Orthorhombic Ru3Rh2NiAl6 from first principles

The starting structure is that of RuRhAl2 (Fm-3m), with 1/3 of the Rh replaced by Ni in one ordered arrangement.

How was it computed?
Structure relaxed by PBE in the program VASP. Relaxed separately: the machine-learned potential SevenNet-l3i5.

Computing times, on virtual CPUs of a shared server
Method | k-points | One run
PBE (VASP) | 7×7×7 | 3.1 min on 2 CPUs
SevenNet-l3i5 | n/a | under 1 s on 1 CPU
One run is the wall time to compute the 12-atom cell from scratch, at fixed geometry with those k-points, plus any analysis of its bands, orbitals and charges, which differs between methods.

The density of states is a broadened average over interpolated bands, and can be 20% or more from the value at the Fermi level itself. The properties listed below are for a state with no moment on Ni.

Where are the atoms?
The crystal is orthorhombic (Immm). Its primitive cell in fractional coordinates:
a, b, c = 4.213, 5.972, 7.303 Å; α, β, γ = 114.13°, 106.76°, 90°
Al 0.1666 0.9164 0.3332
Al 0.1666 0.4167 0.3332
Al 0.5 0.25 0
Al 0.5 0.75 0
Al 0.8334 0.5833 0.6668
Al 0.8334 0.0836 0.6668
Ni 0 0.5 0
Ru 0.663 0.663 0.326
Ru 0 0 0
Ru 0.337 0.337 0.674
Rh 0.667 0.167 0.3341
Rh 0.333 0.833 0.6659

What does the calculation predict?
Property | PBE | SevenNet-l3i5
Formation energy (eV/atom) | −0.847 | −0.867
Volume per atom (Å³) | 13.26 | 13.34
Bulk modulus (GPa) | n/a | 206
Density of states within 0.4 eV of E_F (states/eV per atom) | 0.25 | n/a

It has no band gap in PBE.

What is known of its stability?
At 0 K, SevenNet-l3i5 finds no imaginary vibration in a supercell of 48 atoms.